Computed properties of CsSnAlF6 (P1)

The starting structure is a calculated one from the Alexandria database (agm005071067).

Method
We optimised the atoms and lattice with plane-wave PBEsol in our DFT code. We then ran the hybrid HSE06 (VASP) on the result. For comparison we relaxed it with the machine-learned potential PET-MAD-S 1.6+D3(BJ).

Computing times, on virtual CPUs of a shared AMD EPYC server
Method | k-points | One run
PBEsol (our DFT code) | 5×5×4 | 48 s on 1 CPU
r2SCAN (our DFT code) | 5×5×4 | 50 s on 1 CPU
DD-r2SCANH (our DFT code) | 3×3×2 | 80 s on 1 CPU
HSE06 (VASP) | 3×3×3 | not given
HSE06+BSE (VASP) | 4×4×4 | not given
PET-MAD-S 1.6+D3(BJ) | n/a | under 1 s on 1 CPU
One run is the wall time to compute the 9-atom cell from scratch, at fixed geometry with those k-points, plus any analysis of its bands, orbitals and charges, which differs between methods. One run of DD-r2SCANH (our DFT code) leaves out the run for its permittivity. Semilocal runs correct the energies, forces and stresses of HSE06 (VASP) for a coarse k-mesh, and a single run's time leaves them out. The time of a method with +BSE in its name includes its semilocal bands and screening, but not the run whose gap it borrows.

The HSE06 k-mesh is coarse, which can put its gap about 0.05 eV off.

Structure
data_CsSnAlF6
_symmetry_space_group_name_H-M 'P1'
_symmetry_Int_Tables_number 1
_cell_length_a 5.517
_cell_length_b 5.574
_cell_length_c 5.85
_cell_angle_alpha 90.22
_cell_angle_beta 90.02
_cell_angle_gamma 118.27
loop_
_atom_site_label
_atom_site_fract_x
_atom_site_fract_y
_atom_site_fract_z
F1 0.9867 0.5036 0.2445
F2 0.8543 0.2685 0.6249
F3 0.7959 0.6975 0.5541
F4 0.5327 0.0403 0.2709
F5 0.4922 0.4912 0.2257
F6 0.3671 0.2496 0.5939
Al1 0.6761 0.3627 0.4232
Sn1 0.3379 0.6508 0.509
Cs1 0.9997 0.0009 0.0014

Properties
Property | Method and value
Band gap (eV) | PBEsol gives 4.44, HSE06 gives 5.67
Formation energy (eV/atom) | PBEsol gives −2.990, PET-MAD-S 1.6+D3(BJ) gives −3.245
Volume per atom (Å³) | PBEsol gives 17.60, PET-MAD-S 1.6+D3(BJ) gives 17.09
Mean static permittivity | PBEsol gives 15.1

In PBEsol the gap is indirect; the valence edge is mainly F p and Sn s. The hybrid DD-r2SCANH in our DFT code disagrees on the band gap, giving 7.94 eV. Excitons were added by the Bethe-Salpeter equation (HSE06+BSE, in VASP), on PBEsol bands moved rigidly to the gap of HSE06. In tests, such excitons' binding energies lay up to 35% above those of published calculations. The ions are held still. In a polar crystal their screening weakens the real binding, at times severalfold if it is well under 1 eV. The equation's k-mesh and limited bands can put its refractive index 5% off, or 10% near the absorption edge. HSE06's gap is often 1 to 3 eV too narrow in a wide-gap crystal, and about 1 eV in a thin film, which puts the excitons too low by as much, and an index up to 15% too high. In HSE06+BSE, the lowest direct exciton's binding energy is 1.47 eV, the lowest bright exciton's energy is 4.60 eV and the mean refractive index at 589 nm is 1.74. The binding energy counts from the smallest direct gap, and that exciton is bright.

Stability
At 0 K, PBEsol finds no imaginary vibration at the zone centre. r2SCAN in our DFT code relaxes the crystal into a higher symmetry, or very nearly so.